Relaxed structures from a DFT study of interstitial Al in HfO2 (Pca21)

They can include metastable forms and reference structures, such as a clean host or a free molecule. Learned potentials proposed many of the starting structures, and made any amorphous part.

A periodic cell (AlHf64O128, charge -1), relaxed in r2SCAN:
193
Lattice="0 10.0601 10.1175 0 10.0601 -10.1175 -10.4923 10.0601 0" pbc="T T T"
O -1.241 10.245 -8.873
O -3.824 14.894 -8.874
O -6.45 15.282 -8.869
O -9.25 19.626 -8.728
O -1.927 12.923 -8.308
O -7.16 17.964 -8.295
Hf -0.244 8.816 -7.553
Hf -2.783 11.211 -7.622
Hf -5.407 13.919 -7.614
Hf -8.035 16.271 -7.581
O -1.431 10.218 -6.335
O -4.035 14.886 -6.327
O -6.639 15.275 -6.33
O -9.308 19.91 -6.279
O -5.952 12.889 -5.853
O -3.319 12.21 -5.829
O -0.711 12.905 -5.808
O -8.558 17.259 -5.763
O -3.313 17.255 -5.794
O -5.934 17.939 -5.774
O -8.59 22.303 -5.797
O -0.711 7.858 -5.716
Hf -2.458 8.851 -5.064
Hf -5.071 11.212 -5.136
Hf -7.645 13.911 -5.051
Hf -2.454 13.895 -5.08
Hf -5.06 16.258 -5.051
Hf -7.678 18.956 -5.078
Hf -10.311 21.305 -5.059
Hf -10.295 16.242 -5.037
O -1.175 5.214 -3.766
O -3.846 9.842 -3.829
O -6.46 10.232 -3.836
O -1.202 10.226 -3.833
O -9.033 14.891 -3.774
O -3.796 14.869 -3.781
O -6.393 15.236 -3.79
O -1.204 15.264 -3.799
O -9.064 19.932 -3.79
O -3.83 19.929 -3.802
O -6.443 20.317 -3.829
O -9.084 24.962 -3.782
O -4.53 12.214 -3.423
O -1.848 12.872 -3.35
O -7.093 12.888 -3.285
O -4.526 17.268 -3.267
O -1.922 17.936 -3.261
O -7.148 17.953 -3.264
O -1.919 7.889 -3.231
O -9.768 17.268 -3.244
O -9.774 22.29 -3.245
O -7.168 22.985 -3.242
Hf -8.074 11.221 -2.712
Hf -2.777 11.22 -2.651
Hf -0.158 8.9 -2.558
Hf -8.02 16.285 -2.554
Hf -5.399 18.956 -2.558
Hf -0.16 3.824 -2.499
Hf -2.792 6.204 -2.515
Hf -5.431 8.897 -2.499
Hf -5.306 13.825 -2.493
Hf -0.186 13.918 -2.518
Hf -2.79 16.243 -2.496
Hf -8.03 21.294 -2.537
O -1.424 5.212 -1.252
O -3.946 9.918 -1.275
O -6.805 10.314 -1.317
O -1.387 10.289 -1.304
O -9.317 14.981 -1.265
O -4.109 15.014 -1.287
O -1.422 15.228 -1.264
O -6.649 15.282 -1.297
O -9.264 19.911 -1.275
O -4.048 19.942 -1.282
O -6.653 20.31 -1.29
O -9.285 24.95 -1.261
O -3.454 12.556 -1.186
O -8.485 12.433 -0.911
O -0.686 7.903 -0.75
O -0.644 2.836 -0.693
O -3.326 7.222 -0.717
O -5.962 7.933 -0.725
O -0.7 12.884 -0.686
O -8.548 17.25 -0.702
O -3.327 17.286 -0.715
O -0.711 17.923 -0.719
O -5.943 17.955 -0.739
O -8.561 22.283 -0.722
O -3.317 22.289 -0.727
O -5.943 22.984 -0.735
O -8.603 27.323 -0.719
O -5.958 12.807 -0.593
Hf -2.429 3.831 0.002
Hf -5.076 6.226 -0.006
Hf -7.776 8.908 0.037
Hf -2.396 8.899 -0.008
Al -7.187 11.562 0.049
Hf -7.76 14.178 -0.022
Hf -10.356 16.302 0.012
Hf -5.057 16.293 -0.004
Hf -7.681 18.95 -0.016
Hf -2.442 18.964 -0.011
Hf -10.288 21.266 0
Hf -5.073 21.297 -0.017
Hf -7.69 23.98 -0.011
Hf -10.335 26.302 0.014
Hf -10.182 11.199 0.092
Hf -4.482 11.363 0.126
Hf -2.397 13.769 0.129
O -6.333 10.285 1.171
O -9.037 19.935 1.248
O -3.846 19.912 1.24
O -6.439 20.302 1.239
O -1.204 5.21 1.264
O -3.796 9.746 1.317
O -1.134 10.193 1.253
O -3.868 14.838 1.256
O -9.106 14.926 1.289
O -6.493 15.302 1.258
O -1.217 15.266 1.269
O -9.057 24.933 1.264
O -7.213 12.817 1.595
O -4.549 7.169 1.818
O -1.878 7.841 1.781
O -4.535 17.228 1.82
O -9.77 17.271 1.803
O -7.157 17.945 1.804
O -1.944 17.912 1.812
O -9.78 22.278 1.832
O -4.533 22.284 1.785
O -7.149 22.972 1.779
O -9.831 12.192 1.87
O -9.838 27.199 1.885
O -4.586 12.202 2.044
O -1.863 13.017 2.003
Hf -0.188 3.852 2.545
Hf -2.797 6.196 2.521
Hf -5.388 8.893 2.514
Hf -0.151 8.877 2.541
Hf -8.148 11.105 2.496
Hf -2.746 11.263 2.491
Hf -5.458 13.92 2.548
Hf -2.799 16.207 2.523
Hf -5.407 18.931 2.501
Hf -8.022 21.298 2.519
Hf -0.115 13.94 2.565
Hf -8.052 16.293 2.561
O -6.652 10.226 3.738
O -1.419 5.205 3.789
O -4.014 9.866 3.798
O -1.371 10.234 3.775
O -9.3 14.908 3.803
O -4.052 14.879 3.785
O -6.684 15.256 3.785
O -1.39 15.291 3.812
O -9.249 19.917 3.761
O -4.026 19.896 3.757
O -6.645 20.278 3.756
O -9.235 24.952 3.824
O -0.701 7.876 4.337
O -5.982 12.922 4.339
O -3.326 17.23 4.339
O -8.578 17.257 4.345
O -5.953 17.917 4.314
O -3.29 12.225 4.419
O -0.656 12.943 4.394
O -8.539 22.265 4.356
Hf -2.452 8.888 5.049
Hf -5.048 11.246 5.026
Hf -7.677 18.93 5.035
Hf -10.33 21.274 5.011
Hf -7.718 13.899 5.075
Hf -2.42 13.906 5.077
Hf -10.336 16.257 5.079
Hf -5.069 16.253 5.067
O -1.213 10.254 6.299
O -3.814 14.919 6.316
O -6.451 15.28 6.317
O -9.108 19.89 6.26
O -9.797 22.286 6.817
O -4.547 12.238 6.867
O -1.913 12.934 6.91
O -9.791 17.259 6.872
O -4.549 17.285 6.878
O -7.157 17.953 6.864
Hf -0.201 8.887 7.591
Hf -2.79 11.227 7.581
Hf -5.41 13.921 7.585
Hf -8.054 16.277 7.6
O -1.447 10.203 8.813
O -4.046 14.919 8.843
O -6.663 15.293 8.845
O -9.314 19.963 8.813

A periodic cell (AlHf64O128, atomic moments summing to 0.8 μB), relaxed in r2SCAN:
193
Lattice="0 10.0601 10.1175 0 10.0601 -10.1175 -10.4923 10.0601 0" pbc="T T T"
O -1.102 10.336 -8.876
O -3.833 14.933 -8.857
O -6.477 15.296 -8.864
O -7.175 17.949 -8.295
O -1.932 12.804 -8.207
Hf -5.483 13.97 -7.585
Hf -8.063 16.275 -7.572
Hf -0.108 8.917 -7.54
Al -0.66 11.589 -7.531
Hf -3.309 11.259 -7.438
O -1.543 10.287 -6.394
O -4.036 14.884 -6.329
O -6.662 15.287 -6.328
O -9.118 19.632 -6.194
O -0.681 12.818 -6.004
O -0.712 7.902 -5.758
O -5.998 12.931 -5.798
O -3.334 17.247 -5.774
O -5.93 17.923 -5.781
O -8.533 17.15 -5.703
O -8.539 22.256 -5.713
O -3.377 12.241 -5.64
Hf -5.138 11.232 -5.053
Hf -7.717 13.918 -5.064
Hf -2.438 13.927 -5.058
Hf -10.324 16.263 -5.052
Hf -10.218 21.167 -5.081
Hf -2.478 8.866 -5.045
Hf -5.074 16.239 -5.047
Hf -7.628 18.884 -5.019
O -1.228 5.213 -3.804
O -3.849 9.872 -3.768
O -6.493 10.22 -3.802
O -1.212 10.218 -3.837
O -9.103 14.876 -3.786
O -3.817 14.886 -3.803
O -6.462 15.263 -3.79
O -1.2 15.252 -3.812
O -3.84 19.915 -3.804
O -6.443 20.281 -3.79
O -9.071 24.97 -3.787
O -9.056 19.906 -3.745
O -7.173 12.904 -3.27
O -1.898 12.9 -3.299
O -1.921 17.922 -3.268
O -9.774 22.305 -3.271
O -7.161 22.971 -3.256
O -1.935 7.876 -3.232
O -4.575 12.226 -3.201
O -9.806 17.248 -3.23
O -4.542 17.244 -3.243
O -7.15 17.91 -3.192
Hf -8.038 11.216 -2.575
Hf -0.204 3.853 -2.538
Hf -2.809 6.193 -2.532
Hf -5.424 8.881 -2.527
Hf -0.186 8.89 -2.539
Hf -2.814 11.242 -2.544
Hf -5.44 13.905 -2.508
Hf -0.166 13.898 -2.526
Hf -8.064 16.236 -2.519
Hf -2.802 16.257 -2.519
Hf -5.413 18.924 -2.513
Hf -8.058 21.303 -2.526
O -1.452 5.195 -1.27
O -4.048 9.867 -1.258
O -6.667 10.254 -1.283
O -1.431 10.254 -1.288
O -9.321 14.894 -1.254
O -4.059 14.921 -1.271
O -1.426 15.279 -1.274
O -9.304 19.936 -1.255
O -4.038 19.925 -1.27
O -6.675 20.301 -1.28
O -9.294 24.964 -1.262
O -6.695 15.268 -1.246
O -0.772 2.838 -0.766
O -8.578 12.235 -0.784
O -3.36 22.289 -0.774
O -6.006 22.964 -0.767
O -3.342 7.202 -0.727
O -5.959 7.885 -0.727
O -0.725 7.902 -0.723
O -3.34 12.245 -0.731
O -5.972 12.926 -0.694
O -0.721 12.918 -0.732
O -8.596 17.272 -0.722
O -3.332 17.286 -0.708
O -5.958 17.955 -0.689
O -0.723 17.958 -0.72
O -8.599 22.297 -0.723
O -8.579 27.323 -0.712
Hf -10.297 11.224 -0.173
Hf -5.124 21.287 -0.066
Hf -2.503 3.818 0.003
Hf -5.079 6.208 -0.005
Hf -7.689 8.897 0.01
Hf -2.473 8.899 -0.013
Hf -5.092 11.227 0.001
Hf -7.717 13.886 0.033
Hf -2.468 13.922 0
Hf -10.331 16.298 -0.032
Hf -5.088 16.263 0.018
Hf -2.45 18.948 0.034
Hf -7.723 18.964 -0.015
Hf -10.343 21.295 -0.001
Hf -7.722 23.982 -0.001
Hf -10.321 26.338 0.008
O -1.256 5.242 1.225
O -9.073 9.917 1.225
O -6.44 10.215 1.234
O -1.227 10.252 1.248
O -3.834 9.881 1.26
O -3.837 14.913 1.256
O -9.065 14.986 1.261
O -6.459 15.269 1.276
O -1.22 15.296 1.256
O -9.103 19.927 1.262
O -3.933 19.929 1.273
O -6.502 20.343 1.251
O -9.099 24.971 1.262
O -9.876 12.451 1.618
O -4.6 22.456 1.605
O -4.557 7.213 1.802
O -1.939 7.899 1.807
O -4.559 12.231 1.805
O -7.23 12.896 1.837
O -1.934 12.924 1.796
O -9.823 17.255 1.827
O -4.556 17.263 1.827
O -7.194 17.959 1.79
O -1.918 17.996 1.816
O -9.811 22.292 1.804
O -7.21 23.003 1.816
O -9.775 27.34 1.809
Hf -0.132 4.135 2.503
Hf -2.839 6.24 2.524
Hf -5.435 8.912 2.522
Hf -0.19 8.896 2.523
Hf -2.806 11.241 2.525
Hf -5.448 13.892 2.538
Hf -0.189 13.925 2.522
Hf -8.019 16.296 2.547
Hf -2.801 16.281 2.528
Hf -5.485 18.936 2.531
Hf -8.07 21.302 2.529
Hf -8.178 11.203 2.627
O -1.403 5.246 3.782
O -4.032 9.86 3.786
O -1.431 10.249 3.78
O -6.631 10.253 3.785
O -9.277 14.93 3.817
O -4.051 14.89 3.776
O -6.676 15.267 3.796
O -1.422 15.279 3.779
O -9.317 19.939 3.78
O -6.717 20.274 3.787
O -9.303 24.935 3.787
O -4.082 19.772 3.892
O -0.715 7.897 4.345
O -3.344 12.226 4.328
O -0.727 12.914 4.32
O -8.599 17.272 4.338
O -6.002 17.897 4.317
O -5.948 12.925 4.354
O -3.321 17.213 4.364
O -8.597 22.283 4.354
Hf -2.467 8.888 5.045
Hf -5.089 11.218 5.046
Hf -2.467 13.917 5.04
Hf -7.689 13.912 5.084
Hf -5.08 16.248 5.053
Hf -10.321 16.301 5.096
Hf -7.723 18.939 5.064
Hf -10.346 21.295 5.051
O -1.232 10.234 6.307
O -3.844 14.887 6.32
O -6.458 15.267 6.322
O -9.11 19.919 6.295
O -1.932 12.903 6.828
O -4.555 12.217 6.86
O -9.794 17.26 6.88
O -4.557 17.255 6.863
O -7.176 17.937 6.868
O -9.817 22.267 6.881
Hf -0.201 8.876 7.57
Hf -2.813 11.231 7.563
Hf -5.425 13.904 7.582
Hf -8.037 16.263 7.607
O -1.417 10.241 8.834
O -6.665 15.276 8.85
O -9.266 19.898 8.796
O -4.052 14.883 8.859

A periodic cell (AlHf64O128, charge +2, atomic moments summing to 0.7 μB), relaxed in r2SCAN:
193
Lattice="0 10.0601 10.1175 0 10.0601 -10.1175 -10.4923 10.0601 0" pbc="T T T"
O -6.476 15.301 -8.853
O -0.988 10.225 -8.829
O -3.832 14.879 -8.837
O -1.905 12.671 -8.268
O -7.152 17.929 -8.319
Hf -5.495 13.992 -7.564
Hf -8.057 16.265 -7.612
Hf -0.172 8.702 -7.532
Hf -3.273 11.293 -7.496
Al -0.62 11.408 -7.407
O -1.773 10.219 -6.533
O -9.818 20.429 -6.544
O -4.062 14.918 -6.316
O -6.705 15.316 -6.302
O -6.836 20.214 -6.273
O -0.757 12.706 -6.095
O -8.693 17.453 -5.915
O -0.76 7.911 -5.76
O -6.016 12.937 -5.796
O -3.341 17.265 -5.783
O -3.486 12.307 -5.733
O -5.956 17.913 -5.739
O -8.563 22.34 -5.663
Hf -2.514 8.918 -5.063
Hf -7.732 13.915 -5.053
Hf -2.45 13.924 -5.048
Hf -5.072 16.241 -5.031
Hf -10.349 16.269 -5.041
Hf -5.219 11.292 -4.946
Hf -7.641 18.854 -4.907
Hf -10.29 21.631 -4.659
O -1.203 10.222 -3.868
O -9.032 20.017 -3.864
O -1.2 5.229 -3.783
O -3.854 9.889 -3.787
O -9.091 14.916 -3.789
O -3.821 14.852 -3.787
O -6.462 15.265 -3.774
O -1.267 15.32 -3.796
O -3.811 19.926 -3.775
O -9.045 25.005 -3.767
O -6.495 10.221 -3.749
O -6.391 20.264 -3.74
O -1.808 12.785 -3.405
O -1.914 7.885 -3.279
O -7.138 12.875 -3.29
O -9.727 17.314 -3.304
O -4.545 12.232 -3.188
O -4.523 17.232 -3.244
O -7.12 17.904 -3.19
O -1.922 17.95 -3.243
O -7.144 22.967 -3.241
O -9.718 22.229 -2.831
Hf -0.172 8.897 -2.565
Hf -0.188 3.846 -2.518
Hf -2.785 6.214 -2.521
Hf -5.424 8.864 -2.504
Hf -8.037 11.216 -2.532
Hf -2.805 11.211 -2.524
Hf -5.422 13.921 -2.492
Hf -0.16 13.956 -2.54
Hf -8.05 16.223 -2.49
Hf -2.788 16.258 -2.517
Hf -5.35 18.909 -2.481
Hf -7.942 21.275 -2.45
O -1.429 5.192 -1.262
O -4.023 9.857 -1.259
O -1.394 10.246 -1.304
O -9.298 14.899 -1.26
O -4.036 14.916 -1.26
O -6.667 15.26 -1.253
O -1.408 15.264 -1.276
O -9.241 19.875 -1.287
O -4.001 19.914 -1.252
O -9.249 24.933 -1.257
O -6.649 10.255 -1.233
O -6.611 20.262 -1.232
O -0.717 7.876 -0.775
O -5.975 22.947 -0.757
O -0.724 2.837 -0.722
O -3.33 7.197 -0.718
O -5.941 7.874 -0.722
O -8.568 12.238 -0.737
O -3.325 12.232 -0.735
O -5.958 12.917 -0.696
O -0.719 12.922 -0.694
O -8.587 17.237 -0.706
O -3.326 17.285 -0.707
O -5.955 17.927 -0.691
O -0.716 17.933 -0.729
O -3.356 22.274 -0.725
O -8.574 27.315 -0.708
O -8.49 22.2 -0.566
Hf -10.269 11.203 -0.112
Hf -2.478 3.82 -0.015
Hf -5.062 6.198 -0.001
Hf -7.68 8.884 0.024
Hf -2.451 8.897 -0.004
Hf -5.071 11.22 0.016
Hf -7.691 13.907 0.016
Hf -2.445 13.9 0.021
Hf -10.34 16.289 -0.016
Hf -5.073 16.258 0.025
Hf -7.723 18.936 0.011
Hf -2.429 18.933 0.027
Hf -10.313 21.295 -0.024
Hf -5.119 21.262 -0.041
Hf -7.704 23.957 0.023
Hf -10.322 26.286 -0.028
O -1.258 5.183 1.241
O -1.22 10.245 1.241
O -8.964 9.923 1.264
O -3.825 9.862 1.276
O -6.409 10.253 1.317
O -9.089 14.912 1.264
O -3.843 14.903 1.272
O -6.467 15.271 1.271
O -1.217 15.28 1.265
O -9.111 19.9 1.268
O -3.884 19.923 1.275
O -6.489 20.313 1.285
O -9.098 24.947 1.267
O -4.706 22.387 1.709
O -9.773 27.289 1.74
O -4.553 7.192 1.819
O -1.926 7.864 1.782
O -4.55 12.247 1.801
O -9.843 12.299 1.779
O -7.21 12.922 1.827
O -1.944 12.931 1.838
O -9.829 17.232 1.815
O -4.562 17.263 1.82
O -7.209 17.936 1.81
O -1.911 17.935 1.797
O -9.841 22.278 1.82
O -7.228 23.029 1.865
Hf -0.137 4.051 2.496
Hf -2.833 6.223 2.536
Hf -0.198 8.889 2.526
Hf -2.82 11.238 2.541
Hf -5.427 13.913 2.54
Hf -0.185 13.913 2.538
Hf -2.826 16.25 2.533
Hf -8.048 16.268 2.546
Hf -8.09 21.304 2.526
Hf -5.441 8.869 2.557
Hf -8.033 11.248 2.597
Hf -5.509 18.906 2.554
O -1.411 5.168 3.782
O -4.118 9.899 3.813
O -1.469 10.23 3.791
O -9.305 14.917 3.811
O -4.053 14.913 3.801
O -6.671 15.278 3.8
O -1.436 15.307 3.807
O -9.362 19.95 3.796
O -6.793 20.301 3.827
O -9.304 25.026 3.806
O -4.297 20.009 3.851
O -0.734 7.869 4.342
O -5.966 12.888 4.318
O -0.725 12.936 4.35
O -8.611 17.267 4.325
O -3.377 17.315 4.301
O -6.014 17.921 4.336
O -8.629 22.32 4.338
O -3.343 12.239 4.354
Hf -2.466 8.883 5.072
Hf -5.078 11.252 5.106
Hf -7.676 13.948 5.099
Hf -2.462 13.918 5.067
Hf -10.327 16.288 5.1
Hf -5.082 16.274 5.07
Hf -7.753 18.938 5.073
Hf -10.351 21.304 5.068
O -1.216 10.248 6.333
O -3.819 14.916 6.332
O -6.428 15.275 6.339
O -9.1 19.94 6.32
O -4.522 12.232 6.874
O -1.918 12.916 6.869
O -9.781 17.269 6.875
O -4.53 17.272 6.863
O -7.164 17.938 6.873
O -9.784 22.289 6.893
Hf -0.186 8.869 7.584
Hf -2.782 11.23 7.595
Hf -5.406 13.919 7.605
Hf -8.01 16.271 7.631
O -9.258 19.897 8.828
O -1.393 10.25 8.876
O -4.019 14.879 8.868
O -6.628 15.271 8.865

A periodic cell (AlHf32O64, charge +2, atomic moments summing to 0.8 μB), relaxed in r2SCAN:
97
Lattice="10.4923 0 0 5.2462 -10.0601 0 5.2462 0 -10.1175" pbc="T T T"
Hf 15.914 -8.911 -10.099
Hf 10.654 -8.843 -10.077
Hf 13.355 -6.265 -10.077
Hf 18.484 -6.33 -10.069
Hf 15.864 -3.862 -10.056
Al 8.718 -3.525 -10.051
Hf 13.35 -1.104 -10.083
Hf 7.969 -0.942 -10.104
Hf 11.293 -3.819 -9.911
O 17.286 -5.109 -8.858
O 9.398 -4.764 -8.923
O 14.51 -9.919 -8.832
O 19.78 -9.84 -8.817
O 14.608 -4.912 -8.807
O 6.647 -0.163 -8.805
O 11.911 -0.185 -8.825
O 11.984 -5.371 -8.713
O 8.527 -2.352 -8.541
O 11.189 -7.901 -8.259
O 16.502 -7.855 -8.343
O 13.872 -7.271 -8.278
O 8.584 -7.19 -8.285
O 13.848 -2.155 -8.302
O 5.926 -2.857 -8.231
O 11.247 -2.842 -8.115
Hf 10.337 -6.2 -7.565
Hf 12.918 -8.864 -7.508
Hf 18.203 -8.898 -7.542
Hf 15.574 -6.256 -7.522
Hf 13.006 -3.857 -7.516
Hf 5.051 -1.183 -7.532
Hf 10.337 -1.157 -7.543
Hf 7.637 -3.839 -7.397
O 9.054 -9.892 -6.277
O 14.319 -9.899 -6.307
O 6.438 -5.232 -6.292
O 11.685 -5.223 -6.278
O 9.062 -4.887 -6.32
O 14.331 -4.892 -6.267
O 6.442 -0.202 -6.279
O 11.68 -0.207 -6.298
O 9.69 -2.238 -5.871
O 7.134 -7.901 -5.764
O 9.772 -7.229 -5.766
O 15.012 -7.244 -5.757
O 4.501 -2.207 -5.755
O 12.397 -7.915 -5.726
O 7.11 -2.857 -5.698
O 12.41 -2.887 -5.661
Hf 10.637 -3.866 -5.068
Hf 10.628 -8.904 -5.012
Hf 15.9 -8.902 -5.014
Hf 8.037 -6.243 -5.027
Hf 13.268 -6.238 -5.02
Hf 5.37 -3.882 -5.003
Hf 8.024 -1.159 -5.016
Hf 13.287 -1.192 -4.989
O 14.505 -9.877 -3.781
O 6.631 -5.251 -3.777
O 11.856 -5.267 -3.792
O 9.266 -4.853 -3.791
O 6.638 -0.225 -3.755
O 11.892 -0.184 -3.761
O 9.285 -9.909 -3.749
O 14.49 -4.854 -3.739
O 8.614 -2.189 -3.283
O 5.942 -7.876 -3.204
O 11.192 -7.899 -3.227
O 8.571 -7.215 -3.236
O 13.827 -7.206 -3.207
O 5.943 -2.896 -3.234
O 11.175 -2.86 -3.238
O 3.329 -2.19 -3.178
Hf 7.731 -3.883 -2.576
Hf 12.869 -3.902 -2.631
Hf 7.698 -8.878 -2.521
Hf 12.92 -8.903 -2.532
Hf 5.073 -6.2 -2.469
Hf 10.314 -6.204 -2.506
Hf 5.107 -1.226 -2.488
Hf 10.311 -1.173 -2.508
O 9.101 -9.878 -1.251
O 14.34 -9.838 -1.249
O 6.531 -5.238 -1.219
O 11.626 -5.179 -1.247
O 3.633 -4.829 -1.22
O 9.068 -4.833 -1.229
O 1.209 -0.172 -1.239
O 6.447 -0.185 -1.235
O 7.282 -2.697 -0.897
O 7.184 -7.927 -0.673
O 12.395 -7.924 -0.73
O 4.545 -7.16 -0.673
O 9.803 -7.228 -0.713
O 2.002 -2.843 -0.664
O 9.864 -2.136 -0.683
O 4.6 -2.291 -0.601

A periodic cell (AlHf32O64, charge +2, atomic moments summing to 0.7 μB), relaxed in r2SCAN:
97
Lattice="10.4923 0 0 5.2462 -10.0601 0 5.2462 0 -10.1175" pbc="T T T"
Hf 13.298 -6.185 -10.069
Hf 15.909 -3.844 -10.084
Hf 8.053 -1.205 -10.063
Hf 13.286 -1.145 -10.084
Hf 10.779 -8.942 -10.031
Hf 15.837 -8.862 -10.032
Hf 10.676 -3.807 -10.044
O 19.802 -9.893 -8.851
O 17.164 -5.238 -8.852
O 9.282 -4.855 -8.857
O 14.525 -9.889 -8.79
O 11.912 -5.201 -8.823
O 14.537 -4.84 -8.83
O 6.693 -0.184 -8.781
O 11.912 -0.17 -8.846
O 8.621 -7.236 -8.407
O 11.234 -7.868 -8.271
O 13.84 -7.205 -8.288
O 5.954 -2.867 -8.278
O 11.205 -2.854 -8.264
O 8.595 -2.198 -8.258
O 13.821 -2.17 -8.304
O 16.437 -7.894 -8.243
Hf 18.216 -8.876 -7.612
Hf 10.322 -6.189 -7.575
Hf 15.566 -6.187 -7.559
Hf 7.7 -3.873 -7.578
Hf 12.962 -3.848 -7.555
Hf 5.08 -1.184 -7.563
Hf 12.957 -8.868 -7.52
Hf 10.32 -1.189 -7.546
O 9.068 -9.862 -6.322
O 14.342 -9.864 -6.265
O 6.455 -5.199 -6.303
O 11.715 -5.236 -6.299
O 9.085 -4.831 -6.314
O 14.325 -4.838 -6.304
O 6.448 -0.177 -6.3
O 11.728 -0.2 -6.33
O 7.16 -7.863 -5.805
O 9.744 -7.197 -5.801
O 14.992 -7.193 -5.767
O 12.403 -2.856 -5.75
O 7.156 -2.823 -5.76
O 4.518 -2.144 -5.755
O 12.384 -7.898 -5.708
O 9.782 -2.151 -5.72
Hf 15.945 -8.874 -5.174
Hf 10.584 -8.9 -5.094
Hf 10.668 -3.859 -5.054
Hf 5.415 -3.812 -5.075
Hf 8.031 -6.188 -5.031
Hf 13.259 -6.2 -5.048
Hf 8.027 -1.171 -5.039
Hf 13.258 -1.152 -5.032
O 9.239 -9.858 -3.777
O 11.889 -5.236 -3.767
O 6.674 -5.12 -3.786
O 9.265 -4.793 -3.777
O 14.481 -4.798 -3.81
O 6.566 -0.22 -3.795
O 11.877 -0.109 -3.775
O 14.587 -9.704 -3.702
O 11.066 -7.847 -3.278
O 5.897 -7.695 -3.325
O 8.508 -7.17 -3.217
O 5.918 -2.862 -3.208
O 11.188 -2.857 -3.235
O 3.279 -2.155 -3.219
O 8.569 -2.068 -3.214
O 13.825 -7.287 -3.101
Hf 12.542 -8.886 -2.496
Hf 10.257 -6.137 -2.494
Hf 5.147 -5.877 -2.53
Hf 7.724 -3.766 -2.496
Hf 12.902 -3.849 -2.5
Hf 4.996 -1.192 -2.509
Hf 10.377 -1.197 -2.476
Hf 7.678 -8.876 -2.441
Al 15.09 -8.459 -2.381
O 14.255 -9.758 -1.296
O 11.685 -5.211 -1.254
O 3.846 -4.824 -1.26
O 9.061 -9.859 -1.223
O 6.482 -5.139 -1.224
O 9.071 -4.801 -1.241
O 6.366 -0.172 -1.233
O 1.293 -0.358 -1.147
O 4.598 -7.27 -0.915
O 7.202 -7.889 -0.656
O 12.319 -7.86 -0.693
O 9.765 -7.176 -0.701
O 1.926 -2.907 -0.671
O 7.158 -2.802 -0.692
O 4.525 -2.174 -0.694
O 9.779 -2.14 -0.705
Hf 13.274 -6.199 -0.011

A periodic cell (AlHf32O64, charge +3), relaxed in HSE06:
97
Lattice="10.4923 0 0 5.2462 -10.0601 0 5.2462 0 -10.1175" pbc="T T T"
Hf 18.557 -6.281 -10.09
Hf 13.326 -6.221 -10.093
Hf 10.689 -3.837 -10.113
Hf 8.086 -1.176 -10.115
Hf 13.327 -1.184 -10.094
O 9.275 -4.889 -8.861
O 14.536 -4.811 -8.86
O 6.757 -0.18 -8.85
O 11.868 -0.233 -8.853
O 14.56 -9.868 -8.835
O 19.98 -9.866 -8.81
O 17.189 -5.272 -8.83
O 11.923 -5.197 -8.85
O 16.308 -7.789 -8.447
O 6 -2.926 -8.362
O 8.598 -2.245 -8.38
O 11.154 -7.829 -8.338
O 13.761 -7.154 -8.287
O 11.19 -2.879 -8.297
O 13.854 -2.158 -8.315
O 8.62 -7.429 -8.191
Hf 15.534 -6.127 -7.586
Hf 10.41 -6.009 -7.603
Hf 7.712 -3.889 -7.6
Hf 12.957 -3.82 -7.587
Hf 5.116 -1.344 -7.58
Hf 10.224 -1.233 -7.554
Hf 12.956 -8.866 -7.532
Hf 17.699 -8.852 -7.501
Al 9.858 -8.683 -7.408
O 11.159 -9.743 -6.555
O 8.731 -9.851 -6.473
O 6.467 -5.173 -6.307
O 11.741 -5.184 -6.298
O 9.111 -4.891 -6.32
O 14.345 -4.791 -6.304
O 11.359 -0.053 -6.269
O 8.761 0 -6.297
O 9.826 -7.376 -6.024
O 15.002 -7.23 -5.869
O 7.078 -2.728 -5.924
O 12.393 -2.79 -5.825
O 9.762 -2.268 -5.763
O 4.548 -2.133 -5.78
O 12.434 -7.841 -5.687
O 17.527 -7.804 -5.73
Hf 8.055 -6.203 -5.066
Hf 13.283 -1.165 -5.052
Hf 13.351 -6.195 -5.037
Hf 10.724 -3.857 -5.004
Hf 5.432 -3.844 -5.046
Hf 15.818 -8.776 -4.863
Hf 8.097 -1.332 -4.9
Hf 10.716 -8.695 -4.731
O 6.724 -0.135 -3.868
O 9.346 -9.939 -3.824
O 6.724 -5.245 -3.787
O 11.97 -5.236 -3.764
O 9.315 -4.878 -3.791
O 14.602 -4.861 -3.763
O 11.974 -0.161 -3.79
O 14.596 -9.97 -3.719
O 8.843 -7.364 -3.485
O 14.011 -7.319 -3.341
O 11.285 -2.883 -3.25
O 6.093 -2.827 -3.325
O 3.407 -2.22 -3.302
O 6.084 -7.866 -3.168
O 8.69 -2.253 -3.176
O 11.385 -7.83 -3.063
Hf 7.801 -8.904 -2.548
Hf 13.073 -8.928 -2.473
Hf 5.127 -6.196 -2.474
Hf 10.378 -6.153 -2.474
Hf 7.745 -3.903 -2.483
Hf 13.032 -3.869 -2.498
Hf 5.13 -1.223 -2.548
Hf 10.428 -1.237 -2.473
O 9.162 -9.894 -1.29
O 9.148 -4.859 -1.26
O 1.327 -0.223 -1.288
O 6.545 -0.24 -1.309
O 14.432 -9.898 -1.214
O 11.788 -5.27 -1.233
O 6.511 -5.214 -1.242
O 3.878 -4.895 -1.239
O 9.781 -7.232 -0.778
O 4.572 -2.203 -0.787
O 12.479 -7.972 -0.662
O 7.231 -7.895 -0.744
O 4.568 -7.242 -0.718
O 1.951 -2.866 -0.744
O 7.202 -2.862 -0.7
O 9.837 -2.186 -0.682
Hf 5.522 -8.933 -0.097
Hf 10.663 -8.936 -0.073
Hf 10.725 -3.886 -0.017
